Trigonal SrAg3 from first principles

This crystal was built from SrCu3 (R-3m) by replacing Cu by Ag.

The geometry is from r2SCAN (our DFT code, 500 eV cutoff) under symmetry constraints. Values from the hybrid HSE06 (our DFT code), PBEsol (our DFT code) and the machine-learned potential PET-OMat-S follow a separate relaxation.

Computing times, on virtual CPUs of a shared AMD EPYC server
Method | k-points | One run
r2SCAN (our DFT code) | 10×10×10 | 58 s on 1 CPU
r2SCAN (VASP) | 10×10×10 | not given
PBEsol (our DFT code) | 10×10×10 | 30 s on 1 CPU
r2SCAN (our DFT code, second run) | 10×10×10 | 27 s on 1 CPU
HSE06 (our DFT code) | 8×8×8 | 49 s on 6 CPUs
HSE12s (our DFT code) | 8×8×8 | 58 s on 6 CPUs
PET-OMat-S | n/a | under 1 s on 1 CPU
One run is the wall time to compute the 4-atom cell from scratch, at fixed geometry with those k-points, plus any analysis of its bands, orbitals and charges, which differs between methods.

The Fermi velocity is from interpolated bands, which at times puts it 10 to 20% too low. HSE06 tends to make a metal's bands too wide and its moments too large, so a GGA is often nearer to measurement. The density of states is a broadened average over interpolated bands, and can be 20% or more from the value at the Fermi level itself.

The crystal is trigonal (R-3m). Its primitive cell in extended XYZ format, in Å:
4
Lattice="-4.7075 0 0 2.3538 -4.0768 0 2.3538 1.3589 5.2272" pbc="T T T"
Ag 2.354 -1.359 2.614
Ag 0 0 3.197
Ag 0 -2.718 2.03
Sr 0 0 0

At 0 K, PBEsol finds no imaginary vibration at the zone centre.

Property | Method and value
Formation energy (eV/atom) | r2SCAN gives −0.180, HSE06 gives −0.168, PBEsol gives −0.161, PET-OMat-S gives −0.212
Volume per atom (Å³) | r2SCAN gives 25.08, HSE06 gives 25.90, PBEsol gives 24.18, PET-OMat-S gives 25.60
Bulk modulus (GPa) | PET-OMat-S gives 36
Density of states at E_F (states/eV per atom) | r2SCAN gives 0.35, HSE06 gives 0.32, PBEsol gives 0.37
Highest phonon at Γ (cm⁻¹) | PBEsol gives 167, PET-OMat-S gives 145
Mean Fermi velocity (10⁵ m/s) | r2SCAN gives 8.5, HSE06 gives 9.5, PBEsol gives 8.3

It has no band gap in r2SCAN. It has none in HSE06 or HSE12s either.